Relaxed structures from a DFT study of Ca on Zr's site in ZrO2 (P21/c)

They can include metastable forms and reference structures, such as a clean host or a free molecule. Learned potentials proposed many of the starting structures, and made any amorphous part.

A periodic cell (CaO48Zr23, charge -2), relaxed in HSE06:
72
Lattice="6.0144 -5.2253 -5.2696 6.0144 5.2253 -5.2696 3.4302 0 10.5104" pbc="T T T"
O 8.499 0.846 -7.081
Zr 10.282 -0.201 -6.827
Zr 7.333 2.404 -6.37
Zr 7.365 -2.846 -6.347
O 9.095 -1.718 -6.128
O 10.949 1.242 -5.363
O 6.17 3.856 -5.269
O 6.254 -1.261 -5.151
O 11.415 -1.268 -5.148
O 8.129 -3.362 -4.512
O 8.088 1.754 -4.458
Zr 9.804 -2.389 -4.204
Zr 9.846 2.835 -4.163
Zr 6.917 0.218 -3.75
Zr 12.065 0.217 -3.74
O 8.667 -0.832 -3.46
O 5.344 1.303 -2.777
O 5.239 -3.813 -2.669
O 10.495 1.349 -2.749
O 5.851 -1.337 -2.527
O 10.96 -1.333 -2.515
O 5.718 3.783 -2.483
O 2.53 0.857 -1.833
O 7.668 0.879 -1.829
O 12.809 0.862 -1.831
O 7.718 -4.323 -1.692
Zr 4.254 -0.242 -1.551
Zr 9.392 -0.217 -1.541
Zr 14.564 -0.216 -1.547
Zr 6.49 -2.867 -1.118
Zr 6.466 2.388 -1.115
O 3.069 -1.757 -0.828
O 8.217 -1.723 -0.813
O 8.207 3.467 -0.821
O 4.921 1.256 -0.141
O 10.065 1.269 -0.132
O 5.391 -1.268 0.101
O 10.535 -1.261 0.108
O 7.235 1.738 0.81
O 12.376 1.756 0.803
O 7.22 -3.451 0.855
Zr 8.971 -2.398 1.086
Zr 8.961 2.836 1.075
Ca 0.898 0.165 1.52
Zr 6.053 0.209 1.525
Zr 11.21 0.223 1.518
O 7.802 -0.856 1.798
O 12.931 -0.852 1.758
O 7.785 4.355 1.801
O 2.793 -0.915 1.862
O 9.658 -3.896 2.464
O 4.507 1.353 2.493
O 9.626 1.356 2.492
O 10.1 -1.35 2.729
O 10.121 3.881 2.695
O 5.067 -1.354 2.757
O 6.821 0.882 3.429
Zr 3.365 -0.223 3.705
Zr 8.539 -0.232 3.718
Zr 5.619 2.393 4.143
Zr 5.641 -2.828 4.154
O 7.351 -1.726 4.439
O 7.294 3.509 4.423
O 9.13 -3.894 5.03
O 9.202 1.238 5.119
O 4.077 1.278 5.135
O 4.515 -1.266 5.361
O 6.39 1.731 6.051
Zr 8.11 2.842 6.328
Zr 8.144 -2.436 6.353
Zr 5.207 0.213 6.767
O 6.937 -0.889 7.057

A periodic cell (CaO48Zr23, charge -1, net moment 1 μB), relaxed in HSE06:
72
Lattice="6.0144 -5.2253 -5.2696 6.0144 5.2253 -5.2696 3.4302 0 10.5104" pbc="T T T"
O 8.503 0.849 -7.081
Zr 10.28 -0.221 -6.847
Zr 7.316 2.402 -6.383
Zr 7.362 -2.838 -6.342
O 9.094 -1.719 -6.13
O 10.95 1.231 -5.379
O 6.185 3.863 -5.26
O 6.226 -1.265 -5.155
O 11.419 -1.269 -5.159
O 8.12 -3.353 -4.496
O 8.074 1.789 -4.436
Zr 9.887 2.701 -4.263
Zr 9.802 -2.38 -4.199
Zr 6.903 0.208 -3.745
Zr 12.087 0.192 -3.735
O 8.671 -0.811 -3.472
O 5.341 1.3 -2.771
O 10.516 1.346 -2.758
O 5.255 -3.817 -2.677
O 5.86 -1.338 -2.536
O 10.965 -1.32 -2.514
O 5.739 3.784 -2.5
O 2.529 0.85 -1.811
O 7.662 0.872 -1.824
O 12.814 0.86 -1.825
O 7.705 -4.356 -1.693
Zr 4.26 -0.245 -1.547
Zr 9.386 -0.217 -1.543
Zr 14.574 -0.212 -1.541
Zr 6.504 -2.852 -1.13
Zr 6.47 2.389 -1.117
O 3.063 -1.768 -0.828
O 8.231 -1.743 -0.828
O 8.217 3.478 -0.834
O 4.919 1.256 -0.133
O 10.058 1.269 -0.132
O 5.402 -1.286 0.083
O 10.526 -1.262 0.117
O 7.214 -3.457 0.846
O 7.23 1.746 0.81
O 12.369 1.74 0.787
Zr 8.954 -2.387 1.105
Zr 8.964 2.828 1.079
Ca 0.912 0.169 1.52
Zr 6.031 0.244 1.509
Zr 11.201 0.209 1.528
O 3.002 -0.858 1.842
O 7.752 -0.867 1.803
O 12.93 -0.86 1.759
O 7.802 4.358 1.796
O 9.66 -3.89 2.478
O 9.614 1.349 2.492
O 4.491 1.38 2.522
O 4.901 -1.313 2.714
O 10.075 -1.342 2.734
O 10.121 3.875 2.7
O 6.79 0.876 3.423
Zr 8.512 -0.228 3.718
Zr 3.367 -0.152 3.833
Zr 5.632 -2.86 4.174
Zr 5.624 2.415 4.15
O 7.304 -1.719 4.429
O 7.308 3.506 4.42
O 9.133 -3.897 5.044
O 9.205 1.238 5.119
O 4.071 1.295 5.172
O 4.521 -1.256 5.375
O 6.394 1.727 6.053
Zr 8.115 2.832 6.326
Zr 8.139 -2.441 6.351
Zr 5.225 0.217 6.796
O 6.938 -0.9 7.073

A periodic cell (CaO48Zr23, charge +2), relaxed in HSE06:
72
Lattice="6.0144 -5.2253 -5.2696 6.0144 5.2253 -5.2696 3.4302 0 10.5104" pbc="T T T"
O 8.496 0.827 -7.088
Zr 10.209 -0.252 -6.803
Zr 7.313 2.379 -6.384
O 9.017 -1.851 -5.905
O 10.853 1.266 -5.315
O 6.126 3.8 -5.283
O 6.288 -1.31 -5.158
O 11.452 -1.234 -5.178
O 8.063 1.713 -4.441
Zr 10.084 -2.357 -4.179
Zr 9.742 2.83 -4.13
Zr 6.854 0.2 -3.763
Zr 12.107 0.254 -3.755
O 8.052 -3.07 -3.369
O 8.618 -1.017 -3.407
O 5.34 1.286 -2.78
O 10.504 1.324 -2.738
O 5.314 -3.879 -2.598
O 10.995 -1.317 -2.551
O 5.774 -1.323 -2.535
O 5.693 3.78 -2.489
O 8.053 -3.526 -2.187
O 12.934 0.989 -1.969
O 7.715 0.884 -1.886
O 2.48 0.894 -1.784
Zr 14.571 -0.25 -1.572
Zr 4.174 -0.207 -1.549
Zr 9.419 -0.201 -1.544
Zr 6.523 2.378 -1.172
Zr 6.234 -2.744 -1.048
O 8.113 -1.711 -0.872
O 3.017 -1.739 -0.772
O 8.193 3.615 -0.842
O 4.926 1.293 -0.144
O 10.106 1.26 -0.139
O 5.331 -1.271 0.11
O 10.463 -1.298 0.07
O 7.317 -3.673 0.513
O 7.274 1.709 0.722
O 12.488 1.622 0.75
Zr 8.948 -2.451 1.006
Zr 8.964 2.837 1.068
Ca 0.794 0.02 1.464
Zr 6.115 0.216 1.482
Zr 11.198 0.21 1.504
O 7.743 -0.981 1.768
O 12.833 -0.991 1.893
O 2.772 -0.79 1.902
O 7.752 4.274 1.856
O 9.646 -3.887 2.399
O 4.586 1.346 2.466
O 9.635 1.343 2.466
O 10.056 -1.345 2.677
O 10.109 3.882 2.692
O 5.061 -1.372 2.773
O 6.871 0.911 3.362
Zr 3.585 -0.3 3.712
Zr 8.516 -0.228 3.708
Zr 10.692 -2.756 3.987
Zr 5.656 2.391 4.14
Zr 5.691 -2.876 4.163
O 7.359 -1.704 4.501
O 7.22 3.613 4.503
O 9.332 -3.894 5.047
O 4.077 1.24 5.069
O 9.188 1.196 5.113
O 4.556 -1.311 5.36
O 6.392 1.666 6.009
Zr 8.066 2.807 6.339
Zr 8.147 -2.433 6.359
Zr 5.2 0.181 6.758
O 6.884 -0.941 7.106

A periodic cell (CaO48Zr23), relaxed in DD-RSH-CAM:
72
Lattice="6.0144 -5.2253 -5.2696 6.0144 5.2253 -5.2696 3.4302 0 10.5104" pbc="T T T"
O 8.487 0.82 -7.092
Zr 10.212 -0.242 -6.779
Zr 7.328 2.394 -6.388
O 8.979 -1.879 -5.898
O 10.96 1.249 -5.41
O 6.122 3.809 -5.278
O 6.28 -1.302 -5.158
O 11.358 -1.269 -5.11
O 8.09 1.752 -4.507
Zr 9.835 2.813 -4.209
Zr 9.88 -2.341 -4.058
Zr 6.926 0.233 -3.774
Zr 12.103 0.249 -3.785
O 8.702 -0.77 -3.471
O 7.96 -3.247 -3.153
O 5.35 1.311 -2.784
O 10.561 1.352 -2.789
O 5.241 -3.847 -2.664
O 5.794 -1.295 -2.547
O 10.946 -1.338 -2.51
O 5.67 3.798 -2.449
O 7.92 -4.112 -1.999
O 7.695 0.961 -1.894
O 12.914 0.953 -1.946
O 2.483 0.891 -1.804
Zr 4.209 -0.215 -1.556
Zr 9.381 -0.172 -1.557
Zr 14.565 -0.248 -1.571
Zr 6.444 -2.784 -1.206
Zr 6.459 2.381 -1.126
O 3.043 -1.738 -0.828
O 8.158 -1.638 -0.828
O 8.156 3.607 -0.812
O 10.111 1.286 -0.175
O 4.901 1.269 -0.127
O 5.385 -1.288 0.067
O 10.494 -1.27 0.096
O 7.303 -3.59 0.608
O 12.47 1.648 0.737
O 7.279 1.69 0.722
Zr 8.932 -2.392 0.994
Zr 8.959 2.843 1.052
Ca 0.85 0.05 1.5
Zr 6.084 0.21 1.478
Zr 11.216 0.221 1.491
O 2.826 -0.915 1.848
O 7.748 -0.94 1.818
O 12.839 -0.979 1.892
O 7.743 4.273 1.854
O 9.651 -3.876 2.386
O 9.653 1.352 2.444
O 4.573 1.338 2.479
O 10.051 -1.339 2.689
O 10.093 3.891 2.689
O 5.082 -1.349 2.772
O 6.872 0.934 3.362
Zr 3.516 -0.301 3.676
Zr 8.507 -0.217 3.708
Zr 10.684 -2.77 3.978
Zr 5.694 -2.857 4.139
Zr 5.643 2.388 4.148
O 7.362 -1.701 4.489
O 7.233 3.597 4.502
O 9.322 -3.894 5.019
O 4.109 1.243 5.077
O 9.212 1.215 5.099
O 4.528 -1.298 5.356
O 6.405 1.673 6.012
Zr 8.072 2.818 6.343
Zr 8.156 -2.423 6.361
Zr 5.203 0.195 6.754
O 6.896 -0.925 7.088

A periodic cell (CaO48Zr23, charge -2), relaxed in DD-RSH-CAM:
72
Lattice="6.0144 -5.2253 -5.2696 6.0144 5.2253 -5.2696 3.4302 0 10.5104" pbc="T T T"
O 8.52 0.883 -7.117
Zr 10.275 -0.199 -6.826
Zr 7.374 -2.843 -6.352
Zr 7.334 2.4 -6.372
O 9.074 -1.673 -6.095
O 10.971 1.242 -5.378
O 6.148 3.844 -5.261
O 6.237 -1.269 -5.133
O 11.404 -1.27 -5.137
O 8.157 -3.388 -4.549
O 8.107 1.721 -4.491
Zr 9.803 -2.38 -4.204
Zr 9.844 2.83 -4.164
Zr 6.92 0.219 -3.751
Zr 12.07 0.22 -3.742
O 8.644 -0.866 -3.427
O 5.361 1.299 -2.793
O 10.512 1.346 -2.765
O 5.255 -3.813 -2.678
O 5.835 -1.334 -2.511
O 10.945 -1.329 -2.499
O 5.698 3.781 -2.473
O 2.549 0.889 -1.864
O 7.688 0.91 -1.86
O 12.829 0.893 -1.86
O 7.743 -4.289 -1.724
Zr 4.25 -0.244 -1.55
Zr 9.388 -0.217 -1.538
Zr 14.554 -0.221 -1.549
Zr 6.499 -2.866 -1.117
Zr 6.471 2.382 -1.117
O 3.044 -1.721 -0.795
O 8.2 -1.692 -0.785
O 8.184 3.499 -0.789
O 4.937 1.259 -0.157
O 10.082 1.275 -0.148
O 5.369 -1.268 0.118
O 10.517 -1.263 0.124
O 7.243 -3.482 0.826
O 7.255 1.706 0.78
O 12.399 1.724 0.771
Zr 8.966 -2.392 1.089
Zr 8.955 2.838 1.078
Ca 0.908 0.16 1.515
Zr 6.059 0.212 1.524
Zr 11.213 0.229 1.513
O 7.782 -0.888 1.83
O 12.912 -0.878 1.785
O 7.764 4.324 1.831
O 2.77 -0.966 1.905
O 9.674 -3.898 2.449
O 4.521 1.349 2.478
O 9.642 1.354 2.477
O 10.083 -1.344 2.744
O 10.103 3.887 2.71
O 5.054 -1.346 2.773
O 6.839 0.911 3.399
Zr 3.363 -0.226 3.712
Zr 8.531 -0.236 3.723
Zr 5.646 -2.829 4.149
Zr 5.624 2.391 4.138
O 7.334 -1.699 4.469
O 7.271 3.54 4.455
O 9.148 -3.891 5.015
O 9.22 1.236 5.104
O 4.095 1.282 5.123
O 4.498 -1.27 5.377
O 6.407 1.698 6.02
Zr 8.097 2.837 6.33
Zr 8.137 -2.432 6.356
Zr 5.212 0.214 6.766
O 6.917 -0.92 7.091

A periodic cell (CaO48Zr23, charge -1, net moment 1 μB), relaxed in DD-RSH-CAM:
72
Lattice="6.0144 -5.2253 -5.2696 6.0144 5.2253 -5.2696 3.4302 0 10.5104" pbc="T T T"
O 8.519 0.879 -7.111
Zr 10.274 -0.22 -6.847
Zr 7.319 2.4 -6.383
Zr 7.368 -2.838 -6.345
O 9.075 -1.681 -6.099
O 10.968 1.236 -5.389
O 6.168 3.854 -5.251
O 6.211 -1.269 -5.138
O 11.404 -1.271 -5.145
O 8.144 -3.38 -4.531
O 8.099 1.754 -4.468
Zr 9.896 2.693 -4.269
Zr 9.798 -2.377 -4.198
Zr 6.907 0.21 -3.744
Zr 12.095 0.191 -3.736
O 8.65 -0.845 -3.439
O 5.356 1.297 -2.783
O 10.535 1.338 -2.776
O 5.263 -3.813 -2.682
O 5.844 -1.332 -2.522
O 10.951 -1.318 -2.499
O 5.722 3.783 -2.487
O 7.681 0.902 -1.851
O 12.832 0.888 -1.853
O 2.548 0.88 -1.842
O 7.73 -4.323 -1.725
Zr 4.254 -0.247 -1.544
Zr 9.382 -0.218 -1.54
Zr 14.568 -0.215 -1.538
Zr 6.513 -2.854 -1.133
Zr 6.475 2.385 -1.116
O 3.047 -1.742 -0.799
O 8.214 -1.714 -0.798
O 8.196 3.51 -0.803
O 4.938 1.256 -0.144
O 10.075 1.275 -0.149
O 5.387 -1.291 0.094
O 10.51 -1.263 0.131
O 7.236 -3.489 0.817
O 7.247 1.715 0.784
O 12.386 1.715 0.757
Zr 8.95 -2.384 1.107
Zr 8.959 2.828 1.082
Ca 0.902 0.178 1.516
Zr 6.033 0.239 1.513
Zr 11.205 0.215 1.523
O 7.735 -0.897 1.834
O 12.913 -0.884 1.786
O 7.783 4.327 1.828
O 2.969 -0.899 1.868
O 9.675 -3.892 2.464
O 9.631 1.348 2.478
O 4.507 1.377 2.507
O 4.879 -1.312 2.723
O 10.06 -1.337 2.746
O 10.104 3.879 2.714
O 6.812 0.904 3.396
Zr 8.507 -0.232 3.722
Zr 3.366 -0.153 3.838
Zr 5.631 2.412 4.146
Zr 5.637 -2.856 4.166
O 7.288 -1.693 4.459
O 7.288 3.534 4.451
O 9.145 -3.89 5.028
O 9.223 1.236 5.107
O 4.087 1.296 5.157
O 4.502 -1.255 5.391
O 6.411 1.699 6.023
Zr 8.107 2.832 6.329
Zr 8.132 -2.437 6.354
Zr 5.229 0.22 6.796
O 6.921 -0.925 7.102

A periodic cell (CaO48Zr23, charge +2), relaxed in DD-RSH-CAM:
72
Lattice="6.0144 -5.2253 -5.2696 6.0144 5.2253 -5.2696 3.4302 0 10.5104" pbc="T T T"
O 8.522 0.857 -7.117
Zr 10.243 -0.217 -6.809
Zr 7.311 2.377 -6.384
O 9.021 -1.808 -5.859
O 10.924 1.27 -5.335
O 6.12 3.813 -5.27
O 6.252 -1.29 -5.158
O 11.479 -1.248 -5.168
O 8.112 1.603 -4.518
Zr 10.153 -2.423 -4.242
Zr 9.758 2.79 -4.146
Zr 6.783 0.226 -3.791
Zr 12.122 0.267 -3.762
O 8.036 -2.808 -3.482
O 8.395 -1.45 -3.303
O 5.352 1.299 -2.806
O 10.521 1.305 -2.751
O 5.279 -3.858 -2.609
O 10.89 -1.318 -2.562
O 5.759 -1.307 -2.53
O 5.697 3.784 -2.477
O 7.962 -3.559 -2.302
O 7.767 0.883 -2.008
O 12.948 1.01 -1.988
O 2.507 0.93 -1.79
Zr 14.576 -0.241 -1.565
Zr 4.158 -0.234 -1.546
Zr 9.421 -0.205 -1.435
Zr 6.576 2.363 -1.208
Zr 6.335 -2.722 -1.063
O 2.991 -1.722 -0.752
O 8.191 3.609 -0.819
O 8.063 -1.504 -0.661
O 4.967 1.289 -0.18
O 10.117 1.252 -0.142
O 5.316 -1.283 0.118
O 10.492 -1.298 0.102
O 7.363 -3.685 0.499
O 7.317 1.65 0.667
O 12.488 1.615 0.73
Zr 8.94 -2.409 1.01
Zr 8.959 2.849 1.077
Ca 0.82 0.059 1.503
Zr 6.151 0.177 1.48
Zr 11.219 0.218 1.524
O 7.715 -1.031 1.912
O 12.833 -0.993 1.923
O 2.746 -0.902 1.919
O 7.724 4.243 1.887
O 9.672 -3.885 2.395
O 4.61 1.307 2.42
O 9.654 1.35 2.465
O 10.059 -1.331 2.701
O 10.093 3.895 2.698
O 5.047 -1.371 2.788
O 6.89 0.949 3.337
Zr 3.562 -0.292 3.681
Zr 8.5 -0.239 3.724
Zr 10.704 -2.75 3.985
Zr 5.664 2.384 4.131
Zr 5.699 -2.868 4.157
O 7.323 -1.678 4.548
O 7.204 3.639 4.518
O 9.347 -3.875 5.041
O 4.094 1.259 5.035
O 9.184 1.223 5.112
O 4.524 -1.297 5.363
O 6.404 1.657 5.984
Zr 8.05 2.838 6.333
Zr 8.127 -2.438 6.373
Zr 5.197 0.196 6.751
O 6.864 -0.949 7.134

A periodic cell (CaO48Zr23, charge +2), relaxed in HSE06:
72
Lattice="6.0144 -5.2253 -5.2696 6.0144 5.2253 -5.2696 3.4302 0 10.5104" pbc="T T T"
O 8.504 0.834 -7.096
Zr 10.242 -0.222 -6.808
Zr 7.31 2.377 -6.385
O 9.025 -1.812 -5.87
O 10.914 1.264 -5.329
O 6.139 3.821 -5.273
O 6.269 -1.29 -5.167
O 11.491 -1.252 -5.178
O 8.105 1.612 -4.499
Zr 10.153 -2.417 -4.245
Zr 9.759 2.796 -4.145
Zr 6.779 0.224 -3.789
Zr 12.117 0.264 -3.753
O 8.013 -2.844 -3.476
O 8.398 -1.474 -3.303
O 5.338 1.295 -2.797
O 10.506 1.313 -2.742
O 5.275 -3.86 -2.604
O 10.906 -1.302 -2.57
O 5.774 -1.311 -2.532
O 5.708 3.781 -2.484
O 7.981 -3.598 -2.267
O 7.761 0.877 -1.997
O 12.937 1.001 -1.969
O 2.492 0.913 -1.763
Zr 14.586 -0.235 -1.567
Zr 4.163 -0.234 -1.543
Zr 9.424 -0.204 -1.441
Zr 6.572 2.362 -1.209
Zr 6.329 -2.734 -1.059
O 3.012 -1.751 -0.78
O 8.193 3.612 -0.842
O 8.073 -1.514 -0.676
O 4.96 1.281 -0.177
O 10.1 1.256 -0.131
O 5.326 -1.286 0.117
O 10.51 -1.297 0.094
O 7.362 -3.689 0.503
O 12.471 1.636 0.75
O 7.308 1.666 0.683
Zr 8.947 -2.413 1.007
Zr 8.965 2.853 1.074
Ca 0.819 0.067 1.501
Zr 6.144 0.176 1.48
Zr 11.214 0.216 1.525
O 7.721 -1.025 1.897
O 12.849 -0.975 1.902
O 2.759 -0.863 1.879
O 7.733 4.254 1.873
O 9.656 -3.889 2.407
O 4.604 1.321 2.427
O 9.637 1.348 2.474
O 10.069 -1.337 2.687
O 10.11 3.891 2.691
O 5.047 -1.364 2.777
O 6.876 0.932 3.357
Zr 3.549 -0.272 3.67
Zr 8.504 -0.237 3.722
Zr 10.701 -2.753 3.99
Zr 5.663 2.393 4.133
Zr 5.686 -2.857 4.16
O 7.336 -1.691 4.531
O 7.221 3.63 4.5
O 4.082 1.264 5.045
O 9.33 -3.872 5.052
O 9.166 1.228 5.12
O 4.536 -1.291 5.354
O 6.388 1.682 6.007
Zr 8.063 2.837 6.33
Zr 8.131 -2.438 6.37
Zr 5.198 0.195 6.75
O 6.882 -0.927 7.112

A periodic cell (CaO48Zr23, charge +1, net moment 1 μB), relaxed in HSE06:
72
Lattice="6.0144 -5.2253 -5.2696 6.0144 5.2253 -5.2696 3.4302 0 10.5104" pbc="T T T"
O 8.465 0.818 -7.031
Zr 10.195 -0.259 -6.805
Zr 7.309 2.409 -6.351
O 9.023 -1.786 -5.969
O 10.922 1.244 -5.338
O 6.15 3.828 -5.234
O 6.266 -1.324 -5.146
O 11.446 -1.236 -5.146
O 8.073 1.847 -4.349
Zr 9.928 2.668 -4.274
Zr 10.014 -2.301 -4.153
Zr 6.92 0.175 -3.736
Zr 12.144 0.228 -3.704
O 8.658 -0.95 -3.444
O 5.36 1.256 -2.766
O 10.544 1.327 -2.742
O 5.184 -3.83 -2.633
O 5.862 -1.356 -2.538
O 11.02 -1.307 -2.515
O 5.664 3.737 -2.455
O 7.731 -4.356 -1.797
O 7.693 0.838 -1.835
O 2.522 0.89 -1.797
O 12.865 0.914 -1.83
Zr 4.259 -0.228 -1.519
Zr 9.404 -0.235 -1.531
Zr 14.575 -0.23 -1.526
Zr 6.503 -2.862 -1.143
Zr 6.524 2.357 -1.136
O 8.236 3.502 -0.901
O 3.061 -1.773 -0.783
O 8.228 -1.751 -0.826
O 4.977 1.301 -0.131
O 10.064 1.277 -0.137
O 5.41 -1.284 0.082
O 10.52 -1.258 0.12
O 7.233 -3.478 0.791
O 7.252 1.742 0.805
O 12.38 1.717 0.773
O 2.866 0.142 0.95
O 2.415 1.365 0.889
Zr 8.937 -2.377 1.082
Zr 8.974 2.816 1.081
Zr 6.035 0.228 1.511
Zr 11.201 0.227 1.524
Ca 0.665 0.089 1.592
O 7.72 -0.898 1.826
O 12.884 -0.912 1.832
O 7.821 4.347 1.819
O 9.651 -3.88 2.474
O 9.614 1.349 2.492
O 4.51 1.404 2.546
O 4.649 -1.303 2.629
O 10.057 -1.35 2.724
O 10.129 3.879 2.728
O 6.786 0.866 3.427
Zr 8.493 -0.219 3.731
Zr 3.403 -0.109 3.865
Zr 10.703 -2.802 4.048
Zr 5.611 -2.836 4.165
Zr 5.643 2.411 4.179
O 7.297 -1.701 4.464
O 7.288 3.525 4.459
O 9.241 -3.894 5.071
O 9.22 1.204 5.143
O 4.068 1.282 5.19
O 4.534 -1.261 5.376
O 6.392 1.693 6.054
Zr 8.111 -2.425 6.371
Zr 8.089 2.779 6.355
Zr 5.22 0.194 6.822
O 6.927 -0.914 7.121

A periodic cell (CaO48Zr23, charge +2), relaxed in DD-RSH-CAM:
72
Lattice="6.0144 -5.2253 -5.2696 6.0144 5.2253 -5.2696 3.4302 0 10.5104" pbc="T T T"
O 8.522 0.858 -7.108
Zr 10.223 -0.234 -6.796
Zr 7.311 2.384 -6.388
O 9.011 -1.854 -5.871
O 10.898 1.267 -5.335
O 6.098 3.795 -5.289
O 6.263 -1.291 -5.151
O 11.432 -1.242 -5.152
O 8.087 1.659 -4.499
Zr 10.095 -2.425 -4.193
Zr 9.762 2.802 -4.148
Zr 6.776 0.266 -3.78
Zr 12.107 0.259 -3.761
O 8.607 -0.917 -3.455
O 8.084 -3.22 -3.357
O 5.312 1.315 -2.786
O 10.514 1.306 -2.749
O 5.325 -3.859 -2.601
O 5.783 -1.298 -2.54
O 10.917 -1.344 -2.549
O 5.681 3.795 -2.473
O 8.054 -3.768 -2.195
O 12.938 1.003 -1.987
O 7.714 0.949 -1.931
O 2.491 0.914 -1.8
Zr 4.16 -0.216 -1.552
Zr 14.559 -0.243 -1.572
Zr 9.41 -0.164 -1.481
Zr 6.537 2.391 -1.168
Zr 6.302 -2.727 -1.073
O 2.994 -1.711 -0.752
O 8.12 -1.628 -0.842
O 8.183 3.626 -0.792
O 4.944 1.29 -0.146
O 10.12 1.277 -0.137
O 5.334 -1.285 0.098
O 10.47 -1.277 0.092
O 7.329 -3.657 0.515
O 12.505 1.612 0.732
O 7.3 1.677 0.703
Zr 8.945 -2.422 0.987
Zr 8.959 2.85 1.079
Ca 0.8 -0.004 1.455
Zr 6.14 0.195 1.483
Zr 11.213 0.224 1.515
O 7.738 -1.001 1.832
O 12.823 -0.99 1.923
O 2.746 -0.911 1.939
O 7.723 4.257 1.882
O 9.664 -3.873 2.379
O 4.611 1.306 2.446
O 9.656 1.355 2.467
O 10.058 -1.329 2.696
O 10.089 3.898 2.695
O 5.065 -1.384 2.776
O 6.889 0.934 3.345
Zr 3.58 -0.322 3.703
Zr 8.508 -0.233 3.713
Zr 10.693 -2.752 3.978
Zr 5.655 2.388 4.128
Zr 5.707 -2.869 4.164
O 7.344 -1.685 4.526
O 7.19 3.64 4.519
O 9.34 -3.884 5.034
O 4.092 1.248 5.046
O 9.18 1.217 5.108
O 4.542 -1.301 5.368
O 6.394 1.66 5.989
Zr 8.027 2.832 6.337
Zr 8.147 -2.433 6.362
Zr 5.199 0.192 6.756
O 6.88 -0.948 7.126

A periodic cell (CaO48Zr23, charge +1, net moment 1 μB), relaxed in DD-RSH-CAM:
72
Lattice="6.0144 -5.2253 -5.2696 6.0144 5.2253 -5.2696 3.4302 0 10.5104" pbc="T T T"
O 8.48 0.837 -7.055
Zr 10.19 -0.261 -6.807
Zr 7.316 2.409 -6.348
O 9.009 -1.771 -5.955
O 10.942 1.246 -5.346
O 6.138 3.816 -5.23
O 6.249 -1.33 -5.137
O 11.427 -1.243 -5.132
O 8.095 1.817 -4.377
Zr 9.937 2.653 -4.284
Zr 10.003 -2.296 -4.148
Zr 6.922 0.171 -3.734
Zr 12.15 0.224 -3.703
O 8.652 -0.955 -3.422
O 5.372 1.252 -2.773
O 10.564 1.325 -2.751
O 5.192 -3.828 -2.638
O 5.85 -1.353 -2.528
O 11.004 -1.304 -2.504
O 5.654 3.734 -2.448
O 7.703 0.859 -1.853
O 7.746 -4.343 -1.814
O 2.533 0.902 -1.812
O 12.877 0.928 -1.85
Zr 4.258 -0.232 -1.525
Zr 9.397 -0.231 -1.529
Zr 14.57 -0.235 -1.524
Zr 6.514 -2.865 -1.148
Zr 6.522 2.354 -1.134
O 8.217 3.521 -0.879
O 3.053 -1.753 -0.76
O 8.218 -1.734 -0.808
O 4.98 1.294 -0.134
O 10.074 1.282 -0.146
O 5.401 -1.29 0.085
O 10.504 -1.259 0.129
O 7.25 -3.501 0.771
O 7.262 1.724 0.786
O 12.391 1.698 0.754
O 2.419 1.381 0.867
O 2.865 0.177 0.976
Zr 8.933 -2.377 1.084
Zr 8.97 2.814 1.08
Zr 6.038 0.232 1.509
Zr 11.204 0.226 1.523
Ca 0.661 0.096 1.588
O 7.706 -0.915 1.844
O 7.808 4.325 1.842
O 12.872 -0.928 1.85
O 9.668 -3.879 2.466
O 4.531 1.406 2.541
O 9.629 1.35 2.482
O 4.623 -1.305 2.631
O 10.042 -1.348 2.735
O 10.118 3.882 2.737
O 6.802 0.885 3.406
Zr 8.487 -0.224 3.733
Zr 3.397 -0.109 3.869
Zr 10.703 -2.802 4.046
Zr 5.614 -2.842 4.166
Zr 5.649 2.41 4.178
O 7.281 -1.685 4.483
O 7.277 3.54 4.481
O 9.246 -3.894 5.055
O 9.238 1.198 5.133
O 4.082 1.284 5.18
O 4.518 -1.261 5.385
O 6.405 1.674 6.035
Zr 8.106 -2.425 6.373
Zr 8.085 2.777 6.358
Zr 5.224 0.195 6.826
O 6.916 -0.932 7.14
